Monoclinic Ca2CoCu3O6 from first principles

Ca2CoCu3O6 was derived from SrCu2O3 (Cmmm) by replacing Sr by Ba, then replacing Ba by Ca, then replacing 25% of the Cu by Co in an ordered pattern.

Method
We optimised the atoms and lattice with plane-wave PBEsol in our DFT code, keeping the symmetry. For comparison we relaxed it with the machine-learned potential CHGNet 0.3.0.

Computing times, on virtual CPUs of a shared AMD EPYC server
Method | k-points | One run
PBEsol (our DFT code) | 6×6×5 | 2.5 min on 1 CPU
r2SCAN (our DFT code) | 6×6×5 | 2.8 min on 1 CPU
HSE06 (VASP) | 3×3×3 | not given
CHGNet 0.3.0 | n/a | under 1 s on 1 CPU
One run is the wall time to compute the 12-atom cell from scratch, at fixed geometry with those k-points, plus any analysis of its bands, orbitals and charges, which differs between methods.

PBEsol often misses the gap of magnetic compounds like this one. The density of states is a broadened average over interpolated bands, and can be 20% or more from the value at the Fermi level itself. Bulk Ca2CoCu3O6 was computed with parallel spins. At its relaxed geometry under PBEsol, the lower of two antiparallel starts ends within 15 meV per magnetic atom, so the true order is left open.

Structure
The crystal is monoclinic (Cm). Its primitive cell in POSCAR format:
Ca2CoCu3O6
1.0
3.9135 -0.0058 3.1974
-3.9135 0.0058 3.1974
1.9652 -5.6157 0
O Co Cu Ca
6 1 3 2
Direct
0.4884 0.0116 0.0011
0.0049 0.4951 0.0041
0.3334 0.1666 0.6578
0.8346 0.6654 0.6788
0.6493 0.8507 0.3264
0.1838 0.3162 0.3347
0.4176 0.0824 0.3279
0.9158 0.5842 0.3378
0.5878 0.9122 0.6642
0.0823 0.4177 0.6714
0.0017 0.9996 0.9979
0.5004 0.4983 0.9979

Properties
Formation energy (eV/atom): PBEsol gives −1.407
Spin moment per atom (μB): PBEsol gives 0.17
Volume per atom (Å³): PBEsol gives 11.71, CHGNet 0.3.0 gives 12.20
Density of states within 0.4 eV of E_F (states/eV per atom): PBEsol gives 0.52

It has no band gap in PBEsol, and the states at the Fermi level are mainly Co d, O p and Cu d. r2SCAN in our DFT code disagrees on the density of states within 0.4 eV of E_F, giving 0.23 states/eV per atom. The hybrid HSE06 in our DFT code has no result, as its electronic state failed the program's own checks. PBEsol+DMFT in the program w2dynamics has no result, as it moved more charge than its fixed density allows.

Stability
At 0 K, PBEsol finds it unstable, with imaginary vibration at the zone centre (down to 97i cm⁻¹), though r2SCAN in our DFT code finds no imaginary vibration at the zone centre.